Relaxed structures: TiSi

Superlattices of TiSi and TiGe were built with (010) interfaces. Each has n planes of Si and then n of Ge, and n was varied. Each stands free: its atoms and lattice relaxed, so the two kinds of layer share one in-plane lattice. The two pure crystals are given unstrained, in the same structure.

Ti2SiGe (Pmc21), 1 + 1 superlattice, relaxed in PBEsol (GPAW):
{"group": "Pmc2_1", "cell": {"a": 3.676, "b": 5.024, "c": 6.535}, "sites": [["Ge", "2a", 0, 0.0959, 0.9536], ["Si", "2b", 0.5, 0.4036, 0.0473], ["Ti", "2a", 0, 0.3856, 0.3228], ["Ti", "2b", 0.5, 0.1225, 0.6763]]}

Ti2SiGe (P21/c), 2 + 2 superlattice, relaxed in PBEsol (GPAW):
{"group": "P2_1/c", "cell": {"a": 7.361, "b": 5.022, "c": 6.529, "beta": 90.03}, "sites": [["Ge", "4e", 0.373, 0.1598, 0.5486], ["Si", "4e", 0.1225, 0.6478, 0.9552], ["Ti", "4e", 0.1195, 0.1269, 0.8249], ["Ti", "4e", 0.3688, 0.6371, 0.6786]]}

TiGe (Pnma), relaxed in r2SCAN (VASP):
{"group": "Pnma", "cell": {"a": 6.69, "b": 3.737, "c": 5.108}, "sites": [["Ge", "4c", 0.0499, 0.25, 0.66], ["Ti", "4c", 0.1778, 0.25, 0.1347]]}

TiGe (Pnma), relaxed in PBEsol (GPAW):
{"group": "Pnma", "cell": {"a": 6.609, "b": 3.732, "c": 5.076}, "sites": [["Ge", "4c", 0.0493, 0.25, 0.6614], ["Ti", "4c", 0.1782, 0.25, 0.1358]]}
